Relaxed structures: LuScSi2O7

In LuScSi2O7, every Sc atom was replaced by Y or In. Each began in the structure of LuScSi2O7, and the atoms and the lattice relaxed within its symmetry.

YLuSi2O7 (C2), held on the lattice of LuScSi2O7, relaxed in r2SCAN:
{"group": "C2", "cell": {"a": 6.642, "b": 8.64, "c": 4.693, "beta": 102.09}, "sites": [["Lu", "2a", 0, 0.6929, 0], ["O", "2b", 0, 0.0182, 0.5], ["O", "4c", 0.1146, 0.4968, 0.278], ["O", "4c", 0.2331, 0.8455, 0.229], ["O", "4c", 0.2494, 0.6526, 0.7708], ["Si", "4c", 0.2237, 0.0005, 0.4176], ["Y", "2a", 0, 0.298, 0]]}

YLuSi2O7 (C2), held on the lattice of LuScSi2O7, relaxed in PBEsol:
{"group": "C2", "cell": {"a": 6.616, "b": 8.63, "c": 4.7, "beta": 102.04}, "sites": [["Lu", "2a", 0, 0.6933, 0], ["O", "2b", 0, 0.017, 0.5], ["O", "4c", 0.1116, 0.497, 0.2772], ["O", "4c", 0.2344, 0.8443, 0.2279], ["O", "4c", 0.2496, 0.654, 0.7715], ["Si", "4c", 0.2254, 0.0003, 0.4171], ["Y", "2a", 0, 0.2983, 0]]}
